PbRe2O6 (P-31m)

This crystal was derived from PbMn2O6 (P-31m; itself a constructed crystal) by replacing Mn by Re.

We optimised the atoms and lattice with plane-wave r2SCAN in our DFT code, keeping the symmetry. For comparison we relaxed it with PBEsol (our DFT code) and the machine-learned potential SevenNet-l3i5.

Computing times, on virtual CPUs of a shared AMD EPYC server
Method | k-points | One run
r2SCAN (our DFT code) | 8×8×7 | 76 s on 1 CPU
r2SCAN (VASP) | 8×8×7 | not given
PBEsol (our DFT code) | 8×8×7 | 52 s on 1 CPU
r2SCAN (our DFT code, second run) | 8×8×7 | 55 s on 1 CPU
HSE12s (our DFT code) | 8×8×7 | 68 s on 12 CPUs
HSE06 (our DFT code) | 8×8×7 | 60 s on 12 CPUs
SevenNet-l3i5 | n/a | under 1 s on 1 CPU
One run is the wall time to compute the 9-atom cell from scratch, at fixed geometry with those k-points, plus any analysis of its bands, orbitals and charges, which differs between methods.

r2SCAN tends to overstate a metal's moments. r2SCAN often misses the gap of magnetic compounds like this one. The density of states is a broadened average over interpolated bands, and can be 20% or more from the value at the Fermi level itself. Bulk PbRe2O6 was computed with parallel spins. At its relaxed geometry under PBEsol, the lower of two antiparallel starts ends within 15 meV per magnetic atom, so the true order is left open. That test may not hold for r2SCAN, which finds much larger moments.

The crystal is trigonal (P-31m). Its primitive cell in extended XYZ format, in Å:
9
Lattice="5.3217 0 0 -2.6608 4.6087 0 0 0 5.1833" pbc="T T T"
O 2.06 0 1.525
O 3.262 0 3.658
O -1.03 1.784 1.525
O -1.631 2.825 3.658
O 1.631 2.825 1.525
O 1.03 1.784 3.658
Re 0 3.072 2.592
Re 2.661 1.536 2.592
Pb 0 0 0

At 0 K, r2SCAN finds no imaginary vibration at the zone centre.

Property | Method and value
Formation energy (eV/atom) | r2SCAN gives −1.512
Spin moment per atom (μB) | r2SCAN gives 0.44, PBEsol gives 0.20
Volume per atom (Å³) | r2SCAN gives 14.13, SevenNet-l3i5 gives 14.71
Bulk modulus (GPa) | SevenNet-l3i5 gives 69
Density of states at E_F (states/eV per atom) | r2SCAN gives 0.31, PBEsol gives 0.53

It has no band gap in r2SCAN, and the states at the Fermi level are mainly Re d and O p. LDA in the program Quantum ESPRESSO disagrees on the density of states at E_F, giving 0.75 states/eV per atom.

A sample of this composition has been made, with a cell that fits R-3m (Tajima et al., 2020).